Relaxed structures: Ge2Si

Films of Ge2Si with (100) faces were cut to different thicknesses. Hydrogen caps every broken bond. Indices refer to the conventional cell of the ordered crystal (C2/m). On the cubic axes of the simpler crystal in which Si and Ge aren't told apart, (100) is of the type {110}. The in-plane lattice was held at the bulk's, and all atoms relaxed.

Ge2Si (C2/m), relaxed in r2SCAN (VASP):
{"group": "C2/m", "cell": {"a": 13.098, "b": 3.954, "c": 5.586, "beta": 115.21}, "sites": [["Ge", "4i", 0.0828, 0.5, 0.7153], ["Ge", "4i", 0.2478, 0, 0.3693], ["Si", "4i", 0.0809, 0, 0.9592]]}

The (100) surface of Ge2Si (C2/m), 5.9 Å film, hydrogen-capped, relaxed in r2SCAN (VASP):
10
Lattice="3.9542 0 0 0 5.5854 0 0 0 19.4601" pbc="T T F"
H 1.977 2.947 6.529
H 0 5.403 6.563
Si 0 0.693 7.771
Ge 1.977 2.036 7.77
Ge 1.977 3.472 9.742
Ge 0 4.901 9.718
Ge 0 0.751 11.69
Si 1.977 2.095 11.689
H 1.977 2.97 12.897
H 0 5.426 12.931

The (100) surface of Ge2Si (C2/m), 5.9 Å film, hydrogen-capped, relaxed in PBEsol (GPAW):
10
Lattice="3.9628 0 0 0 5.5933 0 0 0 19.4601" pbc="T T F"
H 1.981 2.97 6.506
H 0 5.396 6.548
Si 0 0.693 7.767
Ge 1.981 2.041 7.765
Ge 1.981 3.477 9.74
Ge 0 4.908 9.72
Ge 0 0.75 11.695
Si 1.981 2.098 11.693
H 1.981 2.989 12.912
H 0 5.415 12.955

The (100) surface of Ge2Si (C2/m), 11.9 Å film, hydrogen-capped, relaxed in r2SCAN (VASP):
16
Lattice="3.9542 0 0 0 5.5854 0 0 0 25.3949" pbc="T T F"
H 1.977 2.955 6.55
H 0 5.413 6.555
Si 0 0.692 7.771
Ge 1.977 2.034 7.785
Ge 0 4.899 9.72
Ge 1.977 3.467 9.764
Ge 0 0.734 11.718
Si 1.977 2.108 11.739
Si 1.977 3.467 13.656
Ge 0 4.841 13.677
Ge 1.977 2.107 15.631
Ge 0 0.675 15.675
Ge 1.977 3.54 17.61
Si 0 4.882 17.624
H 0 0.161 18.84
H 1.977 2.62 18.844

The (100) surface of Ge2Si (C2/m), 11.9 Å film, hydrogen-capped, relaxed in PBEsol (GPAW):
16
Lattice="3.9628 0 0 0 5.5933 0 0 0 25.3949" pbc="T T F"
H 1.981 2.981 6.524
H 0 5.409 6.533
Si 0 0.695 7.762
Ge 1.981 2.041 7.777
Ge 0 4.908 9.718
Ge 1.981 3.474 9.761
Ge 0 0.736 11.718
Si 1.981 2.111 11.739
Si 1.981 3.471 13.656
Ge 0 4.847 13.677
Ge 1.981 2.108 15.634
Ge 0 0.674 15.677
Ge 1.981 3.541 17.618
Si 0 4.888 17.633
H 0 0.173 18.862
H 1.981 2.601 18.87

The (100) surface of Ge2Si (C2/m), 17.8 Å film, hydrogen-capped, relaxed in r2SCAN (VASP):
22
Lattice="3.9542 0 0 0 5.5854 0 0 0 31.3296" pbc="T T F"
H 1.977 2.953 6.553
H 0 5.411 6.562
Si 0 0.692 7.777
Ge 1.977 2.034 7.788
Ge 0 4.899 9.727
Ge 1.977 3.467 9.768
Ge 0 0.733 11.726
Si 1.977 2.107 11.743
Si 1.977 3.465 13.659
Ge 0 4.839 13.687
Ge 1.977 2.106 15.637
Ge 0 0.67 15.693
Ge 1.977 3.523 17.643
Si 0 4.896 17.671
Si 0 0.669 19.587
Ge 1.977 2.043 19.603
Ge 1.977 3.462 21.603
Ge 0 4.895 21.561
Ge 0 0.742 23.541
Si 1.977 2.084 23.552
H 1.977 2.951 24.768
H 0 5.408 24.777

The (100) surface of Ge2Si (C2/m), 17.8 Å film, hydrogen-capped, relaxed in PBEsol (GPAW):
22
Lattice="3.9628 0 0 0 5.5933 0 0 0 31.3296" pbc="T T F"
H 1.981 2.978 6.522
H 0 5.405 6.536
Si 0 0.693 7.764
Ge 1.981 2.039 7.775
Ge 0 4.907 9.72
Ge 1.981 3.473 9.759
Ge 0 0.735 11.722
Si 1.981 2.111 11.738
Si 1.981 3.47 13.654
Ge 0 4.846 13.685
Ge 1.981 2.108 15.637
Ge 0 0.672 15.693
Ge 1.981 3.528 17.645
Si 0 4.903 17.675
Si 0 0.67 19.592
Ge 1.981 2.045 19.608
Ge 1.981 3.467 21.609
Ge 0 4.901 21.57
Ge 0 0.741 23.554
Si 1.981 2.087 23.566
H 1.981 2.968 24.793
H 0 5.396 24.808
